Relaxed structures: TaIr3

In TaIr3, one Ta atom in 8 was replaced by Zr, Nb or W. All runs used one cell of 32 atoms, in which the atoms and the lattice relaxed.

Zr substituting for Ta in TaIr3 (Pm-3m), 1 in 8, relaxed in r2SCAN (VASP):
{"group": "Pm-3m", "cell": {"a": 7.823}, "sites": [["Ir", "12i", 0, 0.2527, 0.2527], ["Ir", "12j", 0.2505, 0.2505, 0.5], ["Ta", "1b", 0.5, 0.5, 0.5], ["Ta", "3c", 0, 0.5, 0.5], ["Ta", "3d", 0, 0, 0.5], ["Zr", "1a", 0, 0, 0]]}

Zr substituting for Ta in TaIr3 (Pm-3m), 1 in 8, relaxed in PBEsol (VASP):
{"group": "Pm-3m", "cell": {"a": 7.783}, "sites": [["Ir", "12i", 0, 0.2525, 0.2525], ["Ir", "12j", 0.2505, 0.2505, 0.5], ["Ta", "1b", 0.5, 0.5, 0.5], ["Ta", "3c", 0, 0.5, 0.5], ["Ta", "3d", 0, 0, 0.5], ["Zr", "1a", 0, 0, 0]]}

Nb substituting for Ta in TaIr3 (Pm-3m), 1 in 8, relaxed in r2SCAN (VASP):
{"group": "Pm-3m", "cell": {"a": 7.809}, "sites": [["Ir", "12i", 0, 0.2499, 0.2499], ["Ir", "12j", 0.25, 0.25, 0.5], ["Nb", "1a", 0, 0, 0], ["Ta", "1b", 0.5, 0.5, 0.5], ["Ta", "3c", 0, 0.5, 0.5], ["Ta", "3d", 0, 0, 0.5]]}

Nb substituting for Ta in TaIr3 (Pm-3m), 1 in 8, relaxed in PBEsol (VASP):
{"group": "Pm-3m", "cell": {"a": 7.77}, "sites": [["Ir", "12i", 0, 0.2499, 0.2499], ["Ir", "12j", 0.25, 0.25, 0.5], ["Nb", "1a", 0, 0, 0], ["Ta", "1b", 0.5, 0.5, 0.5], ["Ta", "3c", 0, 0.5, 0.5], ["Ta", "3d", 0, 0, 0.5]]}

W substituting for Ta in TaIr3 (Pm-3m), 1 in 8, relaxed in r2SCAN (VASP):
{"group": "Pm-3m", "cell": {"a": 7.803}, "sites": [["Ir", "12i", 0, 0.248, 0.248], ["Ir", "12j", 0.2497, 0.2497, 0.5], ["Ta", "1b", 0.5, 0.5, 0.5], ["Ta", "3c", 0, 0.5, 0.5], ["Ta", "3d", 0, 0, 0.5], ["W", "1a", 0, 0, 0]]}

W substituting for Ta in TaIr3 (Pm-3m), 1 in 8, relaxed in PBEsol (VASP):
{"group": "Pm-3m", "cell": {"a": 7.764}, "sites": [["Ir", "12i", 0, 0.2481, 0.2481], ["Ir", "12j", 0.2497, 0.2497, 0.5], ["Ta", "1b", 0.5, 0.5, 0.5], ["Ta", "3c", 0, 0.5, 0.5], ["Ta", "3d", 0, 0, 0.5], ["W", "1a", 0, 0, 0]]}
